Relaxed structures: Nb2CuZn3

One point defect at a time was put into Nb2CuZn3: Cu vacancy; Nb vacancy. The perfect cell has 36 atoms. Its lattice was held, and the atoms relaxed.

Nb2CuZn3 (P63/mmc), relaxed in r2SCAN+D3(BJ):
{"group": "P6_3/mmc", "cell": {"a": 4.998, "c": 7.856}, "sites": [["Cu", "2a", 0, 0, 0], ["Nb", "4f", "1/3", "2/3", 0.5675], ["Zn", "6h", 0.17, 0.34, 0.25]]}

A neutral Cu vacancy in Nb2CuZn3 (P63/mmc), 36-atom cell, relaxed in r2SCAN (doubtful: the result may have an error that comes from the set-up or the analysis):
{"group": "R-3", "cell": {"a": 8.716, "c": 23.703}, "sites": [["Cu", "3b", 0, 0, 0.5], ["Cu", "6c", 0, 0, 0.1646], ["Cu", "6c", 0, 0, 0.3333], ["Nb", "18f", 0.0001, 0.6689, 0.1429], ["Nb", "18f", 0.0006, 0.3419, 0.9778], ["Zn", "18f", 0.0001, 0.8328, 0.9203], ["Zn", "18f", 0.0016, 0.171, 0.751], ["Zn", "18f", 0.0018, 0.8299, 0.5828]]}

A neutral Cu vacancy in Nb2CuZn3 (P63/mmc), 36-atom cell, relaxed in PBEsol (doubtful: the result may have an error that comes from the set-up or the analysis):
{"group": "R-3", "cell": {"a": 8.663, "c": 23.529}, "sites": [["Cu", "3b", 0, 0, 0.5], ["Cu", "6c", 0, 0, 0.1641], ["Cu", "6c", 0, 0, 0.3332], ["Nb", "18f", 0.0001, 0.3312, 0.8572], ["Nb", "18f", 0.0006, 0.3423, 0.9774], ["Zn", "18f", 0.0002, 0.8331, 0.9214], ["Zn", "18f", 0.002, 0.1714, 0.7512], ["Zn", "18f", 0.0022, 0.8297, 0.5828]]}

A neutral Cu vacancy in Nb2CuZn3 (P63/mmc), 36-atom cell, relaxed in r2SCAN+D3(BJ) (doubtful: the result may have an error that comes from the set-up or the analysis):
{"group": "R-3", "cell": {"a": 8.657, "c": 23.568}, "sites": [["Cu", "3b", 0, 0, 0.5], ["Cu", "6c", 0, 0, 0.1646], ["Cu", "6c", 0, 0, 0.3333], ["Nb", "18f", 0, 0.3311, 0.143], ["Nb", "18f", 0.0006, 0.6592, 0.9779], ["Zn", "18f", 0.0001, 0.1671, 0.9206], ["Zn", "18f", 0.0016, 0.8307, 0.7511], ["Zn", "18f", 0.0018, 0.1719, 0.5828]]}

A neutral Nb vacancy in Nb2CuZn3 (P63/mmc), 36-atom cell, relaxed in r2SCAN:
{"group": "R3", "cell": {"a": 8.716, "c": 23.703}, "sites": [["Cu", "9b", 0.0028, 0.6679, 0.5005], ["Cu", "9b", 0.0059, 0.6713, 0.667], ["Nb", "3a", 0, 0, 0.1909], ["Nb", "3a", 0, 0, 0.5214], ["Nb", "3a", 0, 0, 0.6438], ["Nb", "3a", 0, 0, 0.8554], ["Nb", "3a", 0, 0, 0.9777], ["Nb", "9b", 0.0001, 0.3298, 0.1436], ["Nb", "9b", 0.0074, 0.3406, 0.0217], ["Zn", "9b", 0.0003, 0.4951, 0.2498], ["Zn", "9b", 0.0004, 0.4974, 0.5832], ["Zn", "9b", 0.0004, 0.8358, 0.4171], ["Zn", "9b", 0.0015, 0.8377, 0.7498], ["Zn", "9b", 0.1638, 0.1618, 0.0841], ["Zn", "9b", 0.165, 0.3334, 0.2499]]}

A neutral Nb vacancy in Nb2CuZn3 (P63/mmc), 36-atom cell, relaxed in PBEsol:
{"group": "R3", "cell": {"a": 8.663, "c": 23.529}, "sites": [["Cu", "9b", 0.0022, 0.6674, 0.8338], ["Cu", "9b", 0.0065, 0.672, 0.0004], ["Nb", "3a", 0, 0, 0.189], ["Nb", "3a", 0, 0, 0.3107], ["Nb", "3a", 0, 0, 0.5239], ["Nb", "3a", 0, 0, 0.8548], ["Nb", "3a", 0, 0, 0.9769], ["Nb", "9b", 0, 0.33, 0.477], ["Nb", "9b", 0.0066, 0.3398, 0.3553], ["Zn", "9b", 0.0003, 0.8361, 0.7503], ["Zn", "9b", 0.0003, 0.4949, 0.5831], ["Zn", "9b", 0.0004, 0.4982, 0.25], ["Zn", "9b", 0.0012, 0.8378, 0.0832], ["Zn", "9b", 0.1635, 0.1618, 0.4173], ["Zn", "9b", 0.1637, 0.3335, 0.25]]}

A neutral Nb vacancy in Nb2CuZn3 (P63/mmc), 36-atom cell, relaxed in r2SCAN+D3(BJ):
{"group": "R3", "cell": {"a": 8.657, "c": 23.568}, "sites": [["Cu", "9b", 0.0012, 0.6624, 0.9996], ["Cu", "9b", 0.0013, 0.6694, 0.4995], ["Nb", "3a", 0, 0, 0.1421], ["Nb", "3a", 0, 0, 0.3555], ["Nb", "3a", 0, 0, 0.478], ["Nb", "3a", 0, 0, 0.6893], ["Nb", "3a", 0, 0, 0.812], ["Nb", "9b", 0.0001, 0.3253, 0.9785], ["Nb", "9b", 0.0035, 0.3366, 0.8563], ["Zn", "9b", 0, 0.4973, 0.7501], ["Zn", "9b", 0.0021, 0.8382, 0.2493], ["Zn", "9b", 0.1618, 0.3336, 0.4168], ["Zn", "9b", 0.1639, 0.1623, 0.5835], ["Zn", "9b", 0.1645, 0.1641, 0.9164], ["Zn", "9b", 0.1651, 0.3336, 0.75]]}
